Crystal record: MnVB6 (Cm)

MnVB6 was derived from VB3 (C2/m) by replacing 50% of the V by Mn in an ordered pattern.

r2SCAN: meta-GGA DFT (our DFT code), gave the structure
HSE06: hybrid DFT (our DFT code), relaxed for itself
PBEsol: plane-wave DFT (our DFT code), relaxed for itself

Computing times, on virtual CPUs of a shared AMD EPYC server
Method | k-points | One run
r2SCAN (our DFT code) | 14×14×7 | 4.4 min on 1 CPU
PBEsol (our DFT code) | 14×14×7 | 2.5 min on 1 CPU
revTPSS (VASP) | 14×14×7 | not given
mTASK (VASP) | 14×14×7 | not given
HSEsol (our DFT code) | 11×11×6 | 1.8 min on 8 CPUs
HSE06 (our DFT code) | 11×11×6 | 1.8 min on 8 CPUs
PBEsol+DMFT (w2dynamics) | 12×12×6 | not given
One run is the wall time to compute the 8-atom cell from scratch, at fixed geometry with those k-points, plus any analysis of its bands, orbitals and charges, which differs between methods. DMFT's k-points and times are for primitive cells, which can have fewer atoms, and one run covers its bands and all the iterations of its loop.

r2SCAN tends to overstate a metal's moments. The formation energy's elemental references include antiferromagnetic fcc Mn. HSE06 tends to make a metal's bands too wide and its moments too large, so a GGA is often nearer to measurement. Bulk MnVB6 was computed with parallel spins. At its relaxed geometry under PBEsol, one antiparallel start ends within 15 meV per magnetic atom, so the true order is left open. That test may not hold for r2SCAN, which finds much larger moments.

data_MnVB6
_symmetry_space_group_name_H-M 'Cm'
_symmetry_Int_Tables_number 8
_cell_length_a 7.446
_cell_length_b 2.957
_cell_length_c 5.843
_cell_angle_alpha 90
_cell_angle_beta 110.6
_cell_angle_gamma 90
loop_
_atom_site_label
_atom_site_fract_x
_atom_site_fract_y
_atom_site_fract_z
B1 0.945 0 0.2862
B2 0.058 0 0.7203
B3 0.808 0 0.4721
B4 0.1924 0 0.5303
B5 0.5362 0 0.8758
B6 0.4631 0 0.1246
Mn1 0.8063 0 0.8235
V1 0.191 0 0.1672

Property | r2SCAN | HSE06 | PBEsol
Formation energy (eV/atom) | −0.339 | −0.226 | −0.411
Spin moment per atom (μB) | 0.16 | 0.21 | 0.09
Volume per atom (Å³) | 7.53 | 7.57 | 7.38
Bulk modulus (GPa) | 255 | n/a | 278

It has no band gap in r2SCAN, and the states at the Fermi level are mainly Mn d and V d. It has none in HSEsol or HSE06 either. Dynamical mean-field theory (PBEsol+DMFT in w2dynamics; U = 6 eV and J = 0.76 eV on Mn d; U = 4.9 eV and J = 0.64 eV on V d) describes the paramagnet at 600 K. Such results depend on U and J. The paramagnet is a metal whose quasiparticles are damped, so its mass enhancement is rough. It has a mass enhancement of 1.7 and no large unscreened d moment.

At 0 K, PBEsol finds no imaginary vibration at the zone centre. Its r2SCAN energy of mixing from VB3 and MnB3 in the C2/m structure is +18 meV/atom.